Relaxed structures: HfGe2

Films of HfGe2 with (010) faces were cut to different thicknesses. Each has the bulk's composition, and bare surfaces. The in-plane lattice was held at the bulk's, and all atoms relaxed.

The (010) surface of HfGe2 (Cmcm), 7.4 Å film, relaxed in PBEsol (GPAW):
6
Lattice="3.7533 0 0 0 3.7887 0 0 0 18.5612" pbc="T T F"
Ge 2.815 1.894 6.552
Hf 0.938 0 7.134
Ge 2.815 0 9.284
Ge 0.938 1.894 9.277
Hf 2.815 1.894 11.428
Ge 0.938 0 12.009

The (010) surface of HfGe2 (Cmcm), 14.7 Å film, relaxed in PBEsol (GPAW):
12
Lattice="3.7533 0 0 0 3.7887 0 0 0 25.9318" pbc="T T F"
Ge 2.815 1.894 6.546
Hf 0.938 0 7.149
Ge 2.815 0 9.283
Ge 0.938 1.894 9.276
Hf 2.815 1.894 11.439
Ge 0.938 0 12.049
Ge 2.815 0 13.883
Hf 0.938 1.894 14.492
Ge 0.938 0 16.648
Ge 2.815 1.894 16.655
Hf 2.815 0 18.782
Ge 0.938 1.894 19.386

The (010) surface of HfGe2 (Cmcm), 22.1 Å film, relaxed in PBEsol (GPAW):
18
Lattice="3.7533 0 0 0 3.7887 0 0 0 33.3024" pbc="T T F"
Ge 2.815 1.894 6.54
Hf 0.938 0 7.144
Ge 2.815 0 9.276
Ge 0.938 1.894 9.271
Hf 2.815 1.894 11.434
Ge 0.938 0 12.043
Ge 2.815 0 13.865
Hf 0.938 1.894 14.505
Ge 0.938 0 16.646
Ge 2.815 1.894 16.656
Hf 2.815 0 18.797
Ge 0.938 1.894 19.437
Ge 2.815 1.894 21.259
Hf 0.938 0 21.869
Ge 2.815 0 24.032
Ge 0.938 1.894 24.027
Hf 2.815 1.894 26.158
Ge 0.938 0 26.763
